Relaxed structures: Nb2Se

In Nb2Se, every Nb atom was replaced by Sb, Ta or W. Each began in the structure of Nb2Se, and the atoms and the lattice relaxed within its symmetry.

Nb2Se (C2/m), relaxed in PBEsol (VASP):
{"group": "C2/m", "cell": {"a": 13.869, "b": 3.393, "c": 9.251, "beta": 92.35}, "sites": [["Nb", "4i", 0.0844, 0, 0.3972], ["Nb", "4i", 0.0864, 0.5, 0.6471], ["Nb", "4i", 0.2159, 0, 0.1239], ["Nb", "4i", 0.2433, 0.5, 0.3771], ["Se", "4i", 0.0742, 0.5, 0.1829], ["Se", "4i", 0.1397, 0, 0.8611]]}

Ta2Se (C2/m), relaxed in PBEsol (VASP):
{"group": "C2/m", "cell": {"a": 13.949, "b": 3.382, "c": 9.187, "beta": 91.81}, "sites": [["Se", "4i", 0.0742, 0.5, 0.1805], ["Se", "4i", 0.1364, 0, 0.864], ["Ta", "4i", 0.0847, 0.5, 0.6449], ["Ta", "4i", 0.0848, 0, 0.399], ["Ta", "4i", 0.2188, 0, 0.125], ["Ta", "4i", 0.2448, 0.5, 0.3767]]}

W2Se (C2/m), relaxed in PBEsol (VASP):
{"group": "C2/m", "cell": {"a": 12.999, "b": 3.197, "c": 10.155, "beta": 90.93}, "sites": [["Se", "4i", 0.0577, 0.5, 0.1906], ["Se", "4i", 0.1544, 0, 0.9252], ["W", "4i", 0.0807, 0, 0.3988], ["W", "4i", 0.0878, 0.5, 0.6199], ["W", "4i", 0.2188, 0, 0.1784], ["W", "4i", 0.25, 0, 0.6087]]}

W2Se (C2/m), held on the lattice of Nb2Se, relaxed in PBEsol (VASP):
{"group": "C2/m", "cell": {"a": 13.869, "b": 3.393, "c": 9.251, "beta": 92.35}, "sites": [["Se", "4i", 0.0474, 0.5, 0.172], ["Se", "4i", 0.1686, 0, 0.8757], ["W", "4i", 0.0852, 0, 0.4071], ["W", "4i", 0.0867, 0.5, 0.6213], ["W", "4i", 0.1943, 0, 0.1723], ["W", "4i", 0.2474, 0.5, 0.3859]]}
